Relaxed structures: Be8Cu2MgCd

In Be8Cu2MgCd, one Cu atom in 8 was replaced by Ni, Pd or Au. All runs used one cell of 48 atoms, in which the atoms and the lattice relaxed.

Be8Cu2MgCd (P-4m2), relaxed in PBE:
{"group": "P-4m2", "cell": {"a": 4.443, "c": 6.301}, "sites": [["Be", "4j", 0, 0.245, 0.375], ["Be", "4k", 0.2508, 0.5, 0.1228], ["Cd", "1c", 0.5, 0.5, 0.5], ["Cu", "2g", 0, 0.5, 0.7611], ["Mg", "1a", 0, 0, 0]]}

Ni substituting for Cu in Be8Cu2MgCd (P-4m2), 1 in 8, relaxed in PBE:
{"group": "Imm2", "cell": {"a": 8.867, "b": 8.87, "c": 12.576}, "sites": [["Be", "4c", 0.1261, 0, 0.439], ["Be", "4c", 0.1274, 0, 0.9379], ["Be", "4c", 0.1278, 0.5, 0.4377], ["Be", "4c", 0.128, 0.5, 0.9379], ["Be", "4d", 0, 0.1237, 0.8094], ["Be", "4d", 0, 0.1255, 0.3112], ["Be", "4d", 0, 0.3741, 0.8112], ["Be", "4d", 0, 0.3743, 0.3114], ["Be", "8e", 0.1236, 0.2474, 0.6878], ["Be", "8e", 0.1243, 0.2498, 0.1887], ["Be", "8e", 0.2475, 0.1217, 0.5633], ["Be", "8e", 0.2497, 0.1223, 0.0625], ["Cd", "4d", 0, 0.2488, 0.5006], ["Cd", "4d", 0, 0.2507, 0.9996], ["Cu", "2a", 0, 0, 0.1305], ["Cu", "2b", 0, 0.5, 0.1308], ["Cu", "2b", 0, 0.5, 0.63], ["Cu", "8e", 0.2497, 0.2505, 0.3696], ["Mg", "4c", 0.2482, 0, 0.7492], ["Mg", "4c", 0.2494, 0.5, 0.7502], ["Ni", "2a", 0, 0, 0.6308]]}

Pd substituting for Cu in Be8Cu2MgCd (P-4m2), 1 in 8, relaxed in PBE:
{"group": "Imm2", "cell": {"a": 8.894, "b": 8.903, "c": 12.618}, "sites": [["Be", "4c", 0.1271, 0.5, 0.9386], ["Be", "4c", 0.1271, 0.5, 0.4376], ["Be", "4c", 0.1276, 0, 0.9376], ["Be", "4c", 0.1284, 0, 0.4375], ["Be", "4d", 0, 0.1253, 0.8115], ["Be", "4d", 0, 0.1256, 0.311], ["Be", "4d", 0, 0.3744, 0.8118], ["Be", "4d", 0, 0.3747, 0.3109], ["Be", "8e", 0.124, 0.2508, 0.1886], ["Be", "8e", 0.1247, 0.2498, 0.6884], ["Be", "8e", 0.249, 0.3782, 0.0627], ["Be", "8e", 0.2499, 0.1228, 0.0624], ["Cd", "4d", 0, 0.2469, 0.4986], ["Cd", "4d", 0, 0.2496, 0.9999], ["Cu", "2a", 0, 0, 0.1302], ["Cu", "2a", 0, 0, 0.6312], ["Cu", "2b", 0, 0.5, 0.1306], ["Cu", "8e", 0.2495, 0.2496, 0.8695], ["Mg", "4c", 0.2497, 0, 0.2503], ["Mg", "4c", 0.2499, 0, 0.7502], ["Pd", "2b", 0, 0.5, 0.6301]]}

Au substituting for Cu in Be8Cu2MgCd (P-4m2), 1 in 8, relaxed in PBE:
{"group": "Imm2", "cell": {"a": 8.915, "b": 8.923, "c": 12.654}, "sites": [["Au", "2a", 0, 0, 0.6317], ["Be", "4c", 0.1273, 0, 0.9384], ["Be", "4c", 0.1273, 0.5, 0.9374], ["Be", "4c", 0.1285, 0, 0.4359], ["Be", "4c", 0.1286, 0.5, 0.4372], ["Be", "4d", 0, 0.1252, 0.3109], ["Be", "4d", 0, 0.127, 0.8139], ["Be", "4d", 0, 0.3746, 0.3108], ["Be", "4d", 0, 0.375, 0.8117], ["Be", "8e", 0.1241, 0.2493, 0.1886], ["Be", "8e", 0.1261, 0.2527, 0.6892], ["Be", "8e", 0.2475, 0.3762, 0.0618], ["Be", "8e", 0.2492, 0.1219, 0.0627], ["Cd", "4d", 0, 0.2498, 0.0004], ["Cd", "4d", 0, 0.256, 0.497], ["Cu", "2a", 0, 0, 0.1307], ["Cu", "2b", 0, 0.5, 0.1298], ["Cu", "2b", 0, 0.5, 0.6319], ["Cu", "8e", 0.2487, 0.2508, 0.8691], ["Mg", "4c", 0.2467, 0.5, 0.2517], ["Mg", "4c", 0.2496, 0, 0.25]]}
